Computed properties of RhPt5Ru4 (P4/mmm)

This crystal was derived from CoPt5Cu4 (P4/mmm) by replacing Co by Rh, then replacing Cu by Ru.

Method
r2SCAN: meta-GGA DFT (our DFT code), gave the structure
HSE06: hybrid DFT (our DFT code), relaxed for itself
PBEsol: plane-wave DFT (our DFT code), relaxed for itself
MACE-MPA-0: machine-learned potential, relaxed for itself

Computing times, on virtual CPUs of a shared AMD EPYC server
Method | k-points | One run
r2SCAN (our DFT code) | 12×12×2 | 82 s on 1 CPU
r2SCAN (VASP) | 12×12×2 | not given
PBEsol (our DFT code) | 12×12×2 | 81 s on 1 CPU
r2SCAN (our DFT code, second run) | 12×12×2 | 63 s on 1 CPU
HISS (our DFT code) | 11×11×2 | 89 s on 8 CPUs
HSE06 (our DFT code) | 11×11×2 | 61 s on 8 CPUs
MACE-MPA-0 | n/a | under 1 s on 1 CPU
One run is the wall time to compute the 10-atom cell from scratch, at fixed geometry with those k-points, plus any analysis of its bands, orbitals and charges, which differs between methods.

HSE06 tends to make a metal's bands too wide and its moments too large, so a GGA is often nearer to measurement. The density of states is a broadened average over interpolated bands, and can be 20% or more from the value at the Fermi level itself.

Properties
Property | r2SCAN | HSE06 | PBEsol | MACE-MPA-0
Formation energy (eV/atom) | 0.052 | 0.080 | 0.046 | 0.052
Volume per atom (Å³) | 14.38 | 14.15 | 14.16 | 14.69
Bulk modulus (GPa) | n/a | n/a | 313 | 290
Density of states at E_F (states/eV per atom) | 1.36 | 1.01 | 1.38 | n/a
Shear modulus (GPa) | n/a | n/a | 161 | 139
Debye temperature from elasticity (K) | n/a | n/a | 417 | 391
Highest phonon at Γ (cm⁻¹) | n/a | n/a | 220 | 188

It has no band gap in r2SCAN, and the states at the Fermi level are mainly Ru d and Pt d. It has none in HISS or HSE06 either.

Stability
At 0 K, PBEsol finds no imaginary vibration at the zone centre. In r2SCAN it is unstable against its elements.

Structure
The crystal is tetragonal (P4/mmm). Its primitive cell in POSCAR format:
RhPt5Ru4
1.0
2.7214 0 0
0 2.7214 0
0 0 19.4121
Rh Ru Pt
1 4 5
Direct
0 0 0
0 0 0.1994
0 0 0.8006
0 0 0.4002
0 0 0.5998
0.5 0.5 0.5
0.5 0.5 0.1018
0.5 0.5 0.8982
0.5 0.5 0.3
0.5 0.5 0.7